Relaxed structures: Si5Ge3

In Si5Ge3, one Si atom in 20 (next to 3 Ge and 1 Si) was replaced by N or Ga. All runs used one cell of 32 atoms, in which the atoms and the lattice relaxed.

N substituting for Si (next to 3 Ge and 1 Si) in Si5Ge3 (P-43m), 1 in 20, relaxed in PBEsol (Quantum ESPRESSO):
{"group": "R3m", "cell": {"a": 15.428, "c": 9.425}, "sites": [["Ge", "9b", 0.0744, 0.1487, 0.6779], ["Ge", "9b", 0.1647, 0.0823, 0.328], ["Ge", "18c", 0.0836, 0.4141, 0.668], ["N", "3a", 0, 0, 0.7584], ["Si", "3a", 0, 0, 0.9607], ["Si", "9b", 0.0021, 0.501, 0.0034], ["Si", "9b", 0.082, 0.164, 0.4222], ["Si", "9b", 0.1598, 0.0799, 0.0725], ["Si", "9b", 0.1668, 0.3337, 0.0855], ["Si", "18c", 0.0892, 0.4198, 0.4174]]}

Ga substituting for Si (next to 3 Ge and 1 Si) in Si5Ge3 (P-43m), 1 in 20, relaxed in PBEsol (Quantum ESPRESSO):
{"group": "R3m", "cell": {"a": 15.601, "c": 9.564}, "sites": [["Ga", "3a", 0, 0, 0.2547], ["Ge", "9b", 0.0838, 0.1677, 0.1654], ["Ge", "9b", 0.1669, 0.0835, 0.8346], ["Ge", "18c", 0.0005, 0.2496, 0.4993], ["Si", "3a", 0, 0, 0.5042], ["Si", "9b", 0, 0.5, 0.2527], ["Si", "9b", 0.0847, 0.1695, 0.916], ["Si", "9b", 0.1647, 0.0823, 0.5842], ["Si", "9b", 0.167, 0.3341, 0.8327], ["Si", "18c", 0.0834, 0.4159, 0.9148]]}
